Relaxed structures: MgGeO3

Films of MgGeO3 with (10-11) faces were cut to different thicknesses. Each has the bulk's composition, and bare surfaces. The in-plane lattice was held at the bulk's, and all atoms relaxed.

The (10-11) surface of MgGeO3 (R-3), 4.1 Å film, relaxed in HSE06:
10
Lattice="5.397 0.0073 0 -2.2631 4.3866 0 0 0 16.6147" pbc="T T F"
Mg 1.483 3.754 6.907
O -0.427 0.85 7.274
O -0.442 3.62 7.274
O 2.349 2.074 7.36
Ge 1.297 0.669 8.307
Ge 4.104 2.117 8.307
O 3.051 0.713 9.255
O 0.431 1.929 9.341
O -1.818 3.546 9.341
Mg 1.655 3.419 9.708

The (10-11) surface of MgGeO3 (R-3), 4.1 Å film, relaxed in PBEsol:
10
Lattice="5.4115 0 0 -2.2751 4.4099 0 0 0 16.6147" pbc="T T F"
Mg 1.479 3.774 6.909
O -0.421 0.858 7.256
O -0.455 3.632 7.256
O 2.351 2.083 7.355
Ge 1.295 0.668 8.307
Ge 4.117 2.124 8.307
O 3.06 0.709 9.26
O 0.421 1.934 9.359
O -1.82 3.57 9.358
Mg 1.657 3.428 9.706

The (10-11) surface of MgGeO3 (R-3), 4.1 Å film, relaxed in r2SCAN:
10
Lattice="5.3986 0.0043 0 -2.2662 4.3926 0 0 0 16.6147" pbc="T T F"
Mg 1.481 3.757 6.899
O -0.424 0.85 7.268
O -0.445 3.62 7.268
O 2.349 2.074 7.355
Ge 1.294 0.668 8.307
Ge 4.107 2.119 8.307
O 3.052 0.712 9.259
O 0.426 1.932 9.347
O -1.819 3.554 9.347
Mg 1.654 3.422 9.716

The (10-11) surface of MgGeO3 (R-3), 8.2 Å film, relaxed in HSE06:
20
Lattice="5.397 0.0073 0 -2.2631 4.3866 0 0 0 20.7171" pbc="T T F"
O 3.169 2.323 6.504
Mg 1.631 3.443 6.964
O -0.376 4.053 7.46
Ge -1.04 2.326 7.756
O 4.618 0.516 8.069
O 0.913 2.215 8.414
Ge 0.996 0.458 8.895
O 3.629 2.981 9.282
Mg 1.66 3.64 9.749
O 2.361 0.448 10.142
O -0.091 0.724 10.575
Mg 3.744 1.926 10.968
O 1.776 2.585 11.435
Ge 1.274 0.713 11.822
O -0.906 3.343 12.303
O 3.049 0.663 12.648
Ge 1.048 3.232 12.961
O 0.383 1.505 13.257
Mg 3.773 2.122 13.753
O 2.236 3.242 14.213

The (10-11) surface of MgGeO3 (R-3), 8.2 Å film, relaxed in r2SCAN:
20
Lattice="5.3986 0.0043 0 -2.2662 4.3926 0 0 0 20.7171" pbc="T T F"
O 3.153 2.313 6.503
Mg 1.614 3.448 6.955
O -0.384 4.061 7.445
Ge -1.051 2.326 7.752
O 4.613 0.509 8.067
O 0.913 2.222 8.416
Ge 0.998 0.46 8.892
O 3.627 2.981 9.284
Mg 1.663 3.644 9.748
O 2.367 0.448 10.139
O -0.097 0.724 10.578
Mg 3.74 1.924 10.969
O 1.776 2.588 11.433
Ge 1.273 0.711 11.825
O -0.909 3.342 12.301
O 3.056 0.667 12.65
Ge 1.055 3.238 12.965
O 0.388 1.503 13.272
Mg 3.789 2.12 13.762
O 2.25 3.255 14.214

The (10-11) surface of MgGeO3 (R-3), 12.3 Å film, relaxed in HSE06:
30
Lattice="5.397 0.0073 0 -2.2631 4.3866 0 0 0 24.8195" pbc="T T F"
O 3.14 2.333 6.517
Mg 1.611 3.46 6.989
O -0.389 4.057 7.453
Ge -1.061 2.337 7.759
O 4.622 0.538 8.065
O 0.917 2.238 8.443
Ge 0.99 0.476 8.883
O 3.629 2.994 9.292
Mg 1.678 3.619 9.815
O 2.391 0.478 10.114
O -0.052 0.725 10.574
Mg 3.776 1.921 10.975
O 1.768 2.591 11.534
Ge 1.366 0.708 11.76
O -0.855 3.293 12.223
O 3.129 0.658 12.597
Ge 0.908 3.242 13.059
O 0.506 1.36 13.285
Mg 3.895 2.036 13.845
O 2.327 3.226 14.246
O -0.116 3.473 14.705
Mg 0.596 0.332 15.004
O 4.043 0.964 15.527
Ge 1.284 3.475 15.936
O 1.357 1.713 16.376
O 3.049 3.419 16.754
Ge 3.336 1.613 17.06
O 0.4 4.28 17.366
Mg 0.663 0.491 17.831
O 4.532 1.625 18.302

The (10-11) surface of MgGeO3 (R-3), 12.3 Å film, relaxed in PBEsol:
30
Lattice="5.4115 0 0 -2.2751 4.4099 0 0 0 24.8195" pbc="T T F"
O 3.128 2.313 6.486
Mg 1.604 3.465 6.961
O -0.399 4.077 7.413
Ge -1.08 2.341 7.736
O 4.621 0.519 8.051
O 0.909 2.249 8.423
Ge 0.992 0.472 8.864
O 3.626 3 9.282
Mg 1.672 3.632 9.801
O 2.403 0.48 10.103
O -0.064 0.721 10.563
Mg 3.783 1.924 10.967
O 1.777 2.601 11.526
Ge 1.363 0.707 11.759
O -0.867 3.303 12.225
O 3.142 0.663 12.594
Ge 0.912 3.259 13.061
O 0.498 1.365 13.294
Mg 3.903 2.042 13.853
O 2.339 3.244 14.256
O -0.128 3.485 14.716
Mg 0.603 0.334 15.018
O 4.061 0.966 15.537
Ge 1.283 3.493 15.955
O 1.366 1.717 16.396
O 3.066 3.447 16.768
Ge 3.355 1.625 17.084
O 0.399 4.298 17.406
Mg 0.671 0.501 17.859
O 4.558 1.653 18.334

The (10-11) surface of MgGeO3 (R-3), 12.3 Å film, relaxed in r2SCAN:
30
Lattice="5.3986 0.0043 0 -2.2662 4.3926 0 0 0 24.8195" pbc="T T F"
O 3.127 2.319 6.514
Mg 1.597 3.461 6.976
O -0.397 4.064 7.438
Ge -1.07 2.334 7.754
O 4.614 0.526 8.065
O 0.915 2.241 8.44
Ge 0.99 0.474 8.878
O 3.627 2.99 9.292
Mg 1.679 3.624 9.808
O 2.394 0.476 10.11
O -0.06 0.724 10.574
Mg 3.77 1.919 10.974
O 1.768 2.594 11.529
Ge 1.361 0.706 11.761
O -0.86 3.293 12.222
O 3.133 0.66 12.598
Ge 0.911 3.247 13.058
O 0.504 1.359 13.291
Mg 3.901 2.039 13.845
O 2.333 3.23 14.246
O -0.121 3.477 14.709
Mg 0.594 0.329 15.011
O 4.044 0.967 15.527
Ge 1.282 3.479 15.941
O 1.358 1.713 16.379
O 3.057 3.432 16.755
Ge 3.343 1.619 17.065
O 0.404 4.282 17.382
Mg 0.676 0.492 17.844
O 4.545 1.638 18.305

The (10-11) surface of MgGeO3 (R-3), 16.4 Å film, relaxed in HSE06:
40
Lattice="5.397 0.0073 0 -2.2631 4.3866 0 0 0 28.9218" pbc="T T F"
O 3.147 2.332 6.529
Mg 1.617 3.459 6.996
O -0.385 4.059 7.465
Ge -1.055 2.337 7.773
O 4.624 0.535 8.078
O 0.918 2.237 8.449
Ge 0.994 0.475 8.894
O 3.633 2.994 9.305
Mg 1.681 3.625 9.817
O 2.393 0.48 10.126
O -0.051 0.727 10.585
Mg 3.778 1.926 10.994
O 1.766 2.595 11.533
Ge 1.366 0.712 11.77
O -0.849 3.299 12.232
O 3.133 0.671 12.611
Ge 0.907 3.249 13.048
O 0.516 1.365 13.299
Mg 3.915 2.019 13.899
O 2.356 3.258 14.217
O -0.078 3.471 14.705
Mg 0.626 0.323 15.023
O 4.025 0.978 15.623
Ge 1.371 3.48 15.874
O 1.408 1.672 16.311
O 3.127 3.431 16.69
Ge 3.175 1.631 17.152
O 0.512 4.135 17.388
Mg 0.764 0.417 17.928
O -0.805 1.609 18.337
O 2.148 1.863 18.796
Mg 0.597 3.105 19.105
O -1.355 3.736 19.617
Ge 3.547 1.868 20.028
O 3.623 0.106 20.472
O -0.083 1.807 20.844
Ge -2.064 4.385 21.149
O 2.663 2.671 21.457
Mg 0.661 3.27 21.926
O 1.394 0.011 22.393

The (10-11) surface of MgGeO3 (R-3), 16.4 Å film, relaxed in PBEsol:
40
Lattice="5.4115 0 0 -2.2751 4.4099 0 0 0 28.9218" pbc="T T F"
O 3.137 2.309 6.488
Mg 1.609 3.462 6.957
O -0.395 4.077 7.415
Ge -1.072 2.338 7.74
O 4.622 0.513 8.054
O 0.907 2.246 8.418
Ge 0.994 0.469 8.865
O 3.629 2.996 9.285
Mg 1.673 3.635 9.792
O 2.403 0.48 10.105
O -0.065 0.721 10.564
Mg 3.782 1.926 10.977
O 1.772 2.603 11.514
Ge 1.361 0.709 11.758
O -0.864 3.306 12.226
O 3.144 0.674 12.598
Ge 0.908 3.264 13.039
O 0.505 1.368 13.297
Mg 3.921 2.023 13.897
O 2.366 3.274 14.216
O -0.091 3.483 14.705
Mg 0.629 0.325 15.025
O 4.045 0.979 15.624
Ge 1.367 3.494 15.883
O 1.406 1.673 16.324
O 3.139 3.451 16.696
Ge 3.189 1.639 17.164
O 0.503 4.154 17.408
Mg 0.768 0.422 17.945
O -0.796 1.626 18.358
O 2.147 1.867 18.817
Mg 0.602 3.122 19.13
O -1.354 3.761 19.637
Ge 3.556 1.879 20.057
O 3.643 0.102 20.504
O -0.072 1.835 20.867
Ge 0.211 0.009 21.182
O 2.67 2.68 21.507
Mg 0.666 3.296 21.965
O 1.414 0.038 22.434

The (10-11) surface of MgGeO3 (R-3), 16.4 Å film, relaxed in r2SCAN:
40
Lattice="5.3986 0.0043 0 -2.2662 4.3926 0 0 0 28.9218" pbc="T T F"
O 3.132 2.318 6.523
Mg 1.601 3.459 6.981
O -0.394 4.064 7.447
Ge -1.065 2.333 7.764
O 4.617 0.523 8.074
O 0.916 2.239 8.445
Ge 0.994 0.473 8.887
O 3.631 2.99 9.302
Mg 1.682 3.629 9.808
O 2.396 0.477 10.119
O -0.059 0.725 10.582
Mg 3.771 1.922 10.991
O 1.766 2.597 11.526
Ge 1.361 0.709 11.768
O -0.855 3.297 12.229
O 3.136 0.672 12.609
Ge 0.909 3.253 13.045
O 0.512 1.363 13.302
Mg 3.919 2.022 13.896
O 2.359 3.26 14.216
O -0.085 3.475 14.706
Mg 0.622 0.321 15.026
O 4.029 0.98 15.62
Ge 1.366 3.483 15.877
O 1.405 1.671 16.312
O 3.13 3.438 16.693
Ge 3.18 1.634 17.153
O 0.509 4.138 17.396
Mg 0.77 0.421 17.931
O -0.798 1.614 18.34
O 2.145 1.866 18.803
Mg 0.593 3.107 19.113
O -1.356 3.746 19.62
Ge 3.548 1.87 20.035
O 3.625 0.104 20.477
O -0.075 1.82 20.848
Ge 0.208 0.006 21.158
O 2.669 2.672 21.475
Mg 0.674 3.276 21.941
O 1.409 0.025 22.399
